Relaxed structures: ZrN

Hydrostatic pressure was applied to ZrN. The atoms and the lattice relaxed at each pressure.

ZrN (Fm-3m), at 2.5 GPa, relaxed in MS2 (GPAW):
{"group": "Fm-3m", "cell": {"a": 4.552}, "sites": [["N", "4a", 0, 0, 0], ["Zr", "4b", 0, 0, 0.5]]}

ZrN (Fm-3m), at 5 GPa, relaxed in MS2 (GPAW):
{"group": "Fm-3m", "cell": {"a": 4.539}, "sites": [["N", "4a", 0, 0, 0], ["Zr", "4b", 0, 0, 0.5]]}

ZrN (Fm-3m), at 10 GPa, relaxed in PBEsol (VASP):
{"group": "Fm-3m", "cell": {"a": 4.502}, "sites": [["N", "4a", 0, 0, 0], ["Zr", "4b", 0, 0, 0.5]]}

ZrN (Fm-3m), at 10 GPa, relaxed in LDA (Quantum ESPRESSO):
{"group": "Fm-3m", "cell": {"a": 4.476}, "sites": [["N", "4a", 0, 0, 0], ["Zr", "4b", 0, 0, 0.5]]}

ZrN (Fm-3m), at 10 GPa, relaxed in MS2 (GPAW):
{"group": "Fm-3m", "cell": {"a": 4.513}, "sites": [["N", "4a", 0, 0, 0], ["Zr", "4b", 0, 0, 0.5]]}
